Zr2TiS2Se4 (C2/m)

This crystal was modelled from Hf2TiS2Se4 (C2/m; itself made from HfSe2 by substitution) by replacing Hf by Zr.

r2SCAN+D3(BJ): meta-GGA DFT (our DFT code), gave the structure
HSE06+D3(BJ): hybrid DFT (VASP), at the r2SCAN+D3(BJ) geometry
rVV10: plane-wave DFT (our DFT code), relaxed for itself
optPBE-vdW: plane-wave DFT (VASP), relaxed for itself

Computing times, on virtual CPUs of a shared AMD EPYC server
Method | k-points | One run
r2SCAN+D3(BJ) (our DFT code) | 8×5×8 | 2.2 min on 1 CPU
rVV10 (our DFT code) | 8×5×8 | 87 s on 1 CPU
optPBE-vdW (VASP) | 8×5×8 | not given
HSE06+D3(BJ) (VASP) | 4×3×4 | not given
One run is the wall time to compute the 9-atom cell from scratch, at fixed geometry with those k-points, plus any analysis of its bands, orbitals and charges, which differs between methods. Semilocal runs correct the energies, forces and stresses of HSE06+D3(BJ) (VASP) for a coarse k-mesh, and a single run's time leaves them out.

The formation energy's elemental references include the S8 molecule. optPBE-vdW is a nonlocal van der Waals functional whose exchange was fitted to molecular dimers. optPBE-vdW typically makes a semiconductor's gap 1.0 eV too narrow. The HSE06+D3(BJ) k-mesh is coarse, which can put its gap about 0.05 eV off.

The crystal is monoclinic (C2/m). Its primitive cell in extended XYZ format, in Å:
9
Lattice="0 3.6739 0 -0.005 0 6.0217 9.5429 -1.837 -0.0074" pbc="T T T"
S 5.302 1.837 1.443
S 4.236 0 4.571
Ti 0 0 0
Se 2.046 0 1.553
Se 0.976 1.837 4.506
Se 8.562 0 1.508
Se 7.492 1.837 4.462
Zr 3.183 1.837 5.991
Zr 6.355 0 0.023

Property | r2SCAN+D3(BJ) | HSE06+D3(BJ) | rVV10 | optPBE-vdW
Band gap (eV) | 0.36 | 0.80 | 0.07 | 0.19
Formation energy (eV/atom) | −1.572 | n/a | −1.353 | −1.417
Volume per atom (Å³) | 23.46 | n/a | 23.98 | 24.49
Bulk modulus (GPa) | n/a | n/a | 37 | n/a
Shear modulus (GPa) | n/a | n/a | 23 | n/a

In r2SCAN+D3(BJ) the gap is indirect; the valence edge is mainly Se p; the conduction edge is mainly Ti d and Zr d.

At 0 K, r2SCAN+D3(BJ) finds no imaginary vibration at the zone centre, though rVV10 finds it unstable, with imaginary vibration at the zone centre (down to 66i cm⁻¹).